Tetragonal Hf9Co2As4 from first principles

The starting structure is that of Zr9Ni2P4 (P4/mbm), with Ni replaced by Co, Zr replaced by Hf, and P replaced by As.

Method
VASP relaxed the atoms and the lattice in PBE, with PBE PAW potentials (Co, As, Hf_pv), a 520 eV cutoff, Gaussian smearing of 0.1 eV and 2×2×7 k-points along the computed cell's own vectors. The spins are collinear and spin–orbit coupling is left out, so no moment has an orbital part. An atom's moment is the part within a sphere round it, so the atoms' moments needn't add up to the cell's.

Computing times, on virtual CPUs of a shared server
Method | k-points | Work | Runs | Total CPU time
PBE (VASP) | 2×2×7 | 1 cell of 30 atoms, relaxed | 6 | 9.9 h
A total includes any relaxation, mostly from another method's geometry, and further runs for band edges, spin states, other properties or references, whose cells and meshes can differ.

The PBE formation energy is against the pure elements, each relaxed by the same method, and has no fitted corrections. In a test on known compounds, such values lay typically 0.05 eV per atom from measured enthalpies, and over 0.18 in one case of ten. It doesn't show whether the crystal is stable against other compounds.

Results
Net spin moment of the 30-atom cell: PBE gives 0.01 μB
Formation energy: PBE gives −0.734 eV/atom
Volume: PBE gives 18.32 Å³ per atom

In PBE the state given has no atom with a moment of 0.1 μB or more, and no gap or one of under 0.1 eV. Its spins started with sizes of 2.5 μB on Co. The crystal was first relaxed from a start with parallel spins, and two other patterns of signs were then tried at that geometry. Both ended with much the same moments as the first. An order that wasn't tried may lie lower. The relaxation kept the symmetry of the atoms and their starting spins. Any distortions of under 0.02 Å were then averaged out.

Structure
The crystal is tetragonal (P4/mbm). Its 30-atom cell in fractional coordinates:
a, b, c = 12.309, 12.309, 3.627 Å; α, β, γ = 90°, 90°, 90°
Co 0.2471 0.2529 0
Co 0.2529 0.7529 0
Co 0.7471 0.2471 0
Co 0.7529 0.7471 0
As 0.2242 0.055 0
As 0.055 0.7758 0
As 0.945 0.2242 0
As 0.7758 0.945 0
As 0.2758 0.555 0
As 0.7242 0.445 0
As 0.555 0.7242 0
As 0.445 0.2758 0
Hf 0 0 0
Hf 0.5 0.5 0
Hf 0.1096 0.1852 0.5
Hf 0.1852 0.8904 0.5
Hf 0.8148 0.1096 0.5
Hf 0.8904 0.8148 0.5
Hf 0.3904 0.6852 0.5
Hf 0.6096 0.3148 0.5
Hf 0.6852 0.6096 0.5
Hf 0.3148 0.3904 0.5
Hf 0.0938 0.4062 0
Hf 0.4062 0.9062 0
Hf 0.5938 0.0938 0
Hf 0.9062 0.5938 0
Hf 0.3825 0.1175 0.5
Hf 0.1175 0.6175 0.5
Hf 0.8825 0.3825 0.5
Hf 0.6175 0.8825 0.5

Spin moments in μB, in the same order of atoms:
PBE: 0.00 0.00 0.00 0.00 0.00 0.00 0.00 0.00 0.00 0.00 0.00 0.00 0.00 0.00 0.00 0.00 0.00 0.00 0.00 0.00 0.00 0.00 0.00 0.00 0.00 0.00 0.00 0.00 0.00 0.00